Relaxed structures: LiCd2GaSe4

In LiCd2GaSe4, one Li atom in 4 was replaced by Na, Zn or Pb. All runs used one cell of 32 atoms, in which the atoms and the lattice relaxed.

LiCd2GaSe4 (I-4), relaxed in r2SCAN:
{"group": "I-4", "cell": {"a": 5.907, "c": 11.838}, "sites": [["Cd", "2b", 0, 0, 0.5], ["Cd", "2d", 0, 0.5, 0.75], ["Ga", "2c", 0, 0.5, 0.25], ["Li", "2a", 0, 0, 0], ["Se", "8g", 0.2222, 0.2585, 0.1277]]}

LiCd2GaSe4 (I-4), relaxed in HISS:
{"group": "I-4", "cell": {"a": 5.875, "c": 11.823}, "sites": [["Cd", "2b", 0, 0, 0.5], ["Cd", "2d", 0, 0.5, 0.75], ["Ga", "2c", 0, 0.5, 0.25], ["Li", "2a", 0, 0, 0], ["Se", "8g", 0.2229, 0.2594, 0.1283]]}

Na substituting for Li in LiCd2GaSe4 (I-4), 1 in 4, relaxed in r2SCAN:
{"group": "I-4", "cell": {"a": 8.389, "c": 23.951}, "sites": [["Cd", "4e", 0, 0, 0.2466], ["Cd", "4f", 0, 0.5, 0.5008], ["Cd", "8g", 0.2457, 0.7531, 0.6271], ["Ga", "8g", 0.2458, 0.7531, 0.3732], ["Li", "2b", 0, 0, 0.5], ["Li", "2c", 0, 0.5, 0.25], ["Li", "2d", 0, 0.5, 0.75], ["Na", "2a", 0, 0, 0], ["Se", "8g", 0.0176, 0.2558, 0.0693], ["Se", "8g", 0.0179, 0.7453, 0.3113], ["Se", "8g", 0.0185, 0.2403, 0.5644], ["Se", "8g", 0.0189, 0.7381, 0.8146]]}

Na substituting for Li in LiCd2GaSe4 (I-4), 1 in 4, relaxed in PBEsol:
{"group": "I-4", "cell": {"a": 8.327, "c": 23.834}, "sites": [["Cd", "4e", 0, 0, 0.2463], ["Cd", "4f", 0, 0.5, 0.5009], ["Cd", "8g", 0.2454, 0.7533, 0.6272], ["Ga", "8g", 0.2455, 0.7535, 0.3731], ["Li", "2b", 0, 0, 0.5], ["Li", "2c", 0, 0.5, 0.25], ["Li", "2d", 0, 0.5, 0.75], ["Na", "2a", 0, 0, 0], ["Se", "8g", 0.0162, 0.2566, 0.0693], ["Se", "8g", 0.0165, 0.7453, 0.3108], ["Se", "8g", 0.0169, 0.24, 0.564], ["Se", "8g", 0.0175, 0.7376, 0.8143]]}

Na substituting for Li in LiCd2GaSe4 (I-4), 1 in 4, relaxed in HISS:
{"group": "I-4", "cell": {"a": 8.345, "c": 23.915}, "sites": [["Cd", "4e", 0, 0, 0.2467], ["Cd", "4f", 0, 0.5, 0.5008], ["Cd", "8g", 0.246, 0.753, 0.627], ["Ga", "8g", 0.2458, 0.7532, 0.3732], ["Li", "2b", 0, 0, 0.5], ["Li", "2c", 0, 0.5, 0.25], ["Li", "2d", 0, 0.5, 0.75], ["Na", "2a", 0, 0, 0], ["Se", "8g", 0.0178, 0.2568, 0.0696], ["Se", "8g", 0.0179, 0.7461, 0.3117], ["Se", "8g", 0.0185, 0.2412, 0.5647], ["Se", "8g", 0.019, 0.7391, 0.8148]]}

Na substituting for Li in LiCd2GaSe4 (I-4), 1 in 4, relaxed in HSE06:
{"group": "I-4", "cell": {"a": 8.398, "c": 24.03}, "sites": [["Cd", "4e", 0, 0, 0.2467], ["Cd", "4f", 0, 0.5, 0.5008], ["Cd", "8g", 0.2459, 0.753, 0.6271], ["Ga", "8g", 0.2458, 0.7532, 0.3732], ["Li", "2b", 0, 0, 0.5], ["Li", "2c", 0, 0.5, 0.25], ["Li", "2d", 0, 0.5, 0.75], ["Na", "2a", 0, 0, 0], ["Se", "8g", 0.0175, 0.2564, 0.0694], ["Se", "8g", 0.0176, 0.7455, 0.3114], ["Se", "8g", 0.0182, 0.2407, 0.5645], ["Se", "8g", 0.0187, 0.7386, 0.8146]]}

Zn substituting for Li in LiCd2GaSe4 (I-4), 1 in 4, relaxed in r2SCAN:
{"group": "I-4", "cell": {"a": 8.425, "c": 23.558}, "sites": [["Cd", "4e", 0, 0, 0.2519], ["Cd", "4f", 0, 0.5, 0.5024], ["Cd", "8g", 0.2455, 0.7503, 0.6257], ["Ga", "8g", 0.2458, 0.7484, 0.8747], ["Li", "2b", 0, 0, 0.5], ["Li", "2c", 0, 0.5, 0.25], ["Li", "2d", 0, 0.5, 0.75], ["Se", "8g", 0.0147, 0.2379, 0.0623], ["Se", "8g", 0.0158, 0.7426, 0.8133], ["Se", "8g", 0.019, 0.2399, 0.5635], ["Se", "8g", 0.0195, 0.7384, 0.3149], ["Zn", "2a", 0, 0, 0]]}

Zn substituting for Li in LiCd2GaSe4 (I-4), 1 in 4, relaxed in PBEsol:
{"group": "I-4", "cell": {"a": 8.358, "c": 23.44}, "sites": [["Cd", "4e", 0, 0, 0.252], ["Cd", "4f", 0, 0.5, 0.5026], ["Cd", "8g", 0.2456, 0.75, 0.6257], ["Ga", "8g", 0.2458, 0.7485, 0.8747], ["Li", "2b", 0, 0, 0.5], ["Li", "2c", 0, 0.5, 0.25], ["Li", "2d", 0, 0.5, 0.75], ["Se", "8g", 0.0132, 0.2385, 0.0621], ["Se", "8g", 0.0144, 0.7424, 0.8128], ["Se", "8g", 0.0174, 0.2393, 0.5632], ["Se", "8g", 0.0179, 0.738, 0.3145], ["Zn", "2a", 0, 0, 0]]}

Zn substituting for Li in LiCd2GaSe4 (I-4), 1 in 4, relaxed in HSE06:
{"group": "I-4", "cell": {"a": 8.433, "c": 23.666}, "sites": [["Cd", "4e", 0, 0, 0.2515], ["Cd", "4f", 0, 0.5, 0.5025], ["Cd", "8g", 0.2455, 0.7506, 0.6257], ["Ga", "8g", 0.2461, 0.748, 0.8746], ["Li", "2b", 0, 0, 0.5], ["Li", "2c", 0, 0.5, 0.25], ["Li", "2d", 0, 0.5, 0.75], ["Se", "8g", 0.0149, 0.239, 0.0626], ["Se", "8g", 0.0155, 0.7425, 0.8134], ["Se", "8g", 0.0186, 0.24, 0.5636], ["Se", "8g", 0.0192, 0.7391, 0.3148], ["Zn", "2a", 0, 0, 0]]}

Pb substituting for Li in LiCd2GaSe4 (I-4), 1 in 4, relaxed in r2SCAN:
{"group": "I-4", "cell": {"a": 8.494, "c": 24.059}, "sites": [["Cd", "4e", 0, 0, 0.2451], ["Cd", "4f", 0, 0.5, 0.504], ["Cd", "8g", 0.2371, 0.7546, 0.6294], ["Ga", "8g", 0.2425, 0.2444, 0.6289], ["Li", "2b", 0, 0, 0.5], ["Li", "2c", 0, 0.5, 0.25], ["Li", "2d", 0, 0.5, 0.75], ["Pb", "2a", 0, 0, 0], ["Se", "8g", 0.0145, 0.2717, 0.0735], ["Se", "8g", 0.0173, 0.748, 0.3098], ["Se", "8g", 0.0182, 0.7383, 0.8146], ["Se", "8g", 0.0196, 0.2395, 0.5645]]}

Pb substituting for Li in LiCd2GaSe4 (I-4), 1 in 4, relaxed in PBEsol:
{"group": "I-4", "cell": {"a": 8.426, "c": 23.925}, "sites": [["Cd", "4e", 0, 0, 0.2453], ["Cd", "4f", 0, 0.5, 0.5045], ["Cd", "8g", 0.2374, 0.7541, 0.6293], ["Ga", "8g", 0.2424, 0.2444, 0.6288], ["Li", "2b", 0, 0, 0.5], ["Li", "2c", 0, 0.5, 0.25], ["Li", "2d", 0, 0.5, 0.75], ["Pb", "2a", 0, 0, 0], ["Se", "8g", 0.0131, 0.2727, 0.0731], ["Se", "8g", 0.0156, 0.7474, 0.3095], ["Se", "8g", 0.0168, 0.7381, 0.8142], ["Se", "8g", 0.0179, 0.2386, 0.5643]]}

Pb substituting for Li in LiCd2GaSe4 (I-4), 1 in 4, relaxed in HSE06:
{"group": "I-4", "cell": {"a": 8.507, "c": 24.129}, "sites": [["Cd", "4e", 0, 0, 0.2454], ["Cd", "4f", 0, 0.5, 0.5039], ["Cd", "8g", 0.2376, 0.7546, 0.6294], ["Ga", "8g", 0.2424, 0.2446, 0.6288], ["Li", "2b", 0, 0, 0.5], ["Li", "2c", 0, 0.5, 0.25], ["Li", "2d", 0, 0.5, 0.75], ["Pb", "2a", 0, 0, 0], ["Se", "8g", 0.0147, 0.2712, 0.0733], ["Se", "8g", 0.0171, 0.7481, 0.31], ["Se", "8g", 0.0179, 0.7389, 0.8146], ["Se", "8g", 0.0192, 0.2401, 0.5647]]}
